Relaxed structures from a DFT study of Ge (Fd-3m) with Sb on 3.12% of the Ge sites (1.4×10²¹ cm⁻³); periodic array of neutral dopants, at the undoped r2SCAN lattice

They can include metastable forms, forms that only their symmetry keeps from distorting, and reference structures, such as a clean host or a free molecule. Many lattices were held, and may come from another functional.

A doped cell (Ge31Sb), relaxed in r2SCAN on the undoped crystal's lattice:
{"group": "I-43m", "cell": {"a": 11.353}, "sites": [["Ge", "6b", 0, 0, 0.5], ["Ge", "8c", 0.1338, 0.1338, 0.8662], ["Ge", "24g", 0.0014, 0.2522, 0.2522], ["Ge", "24g", 0.1242, 0.1242, 0.3753], ["Sb", "2a", 0, 0, 0]]}
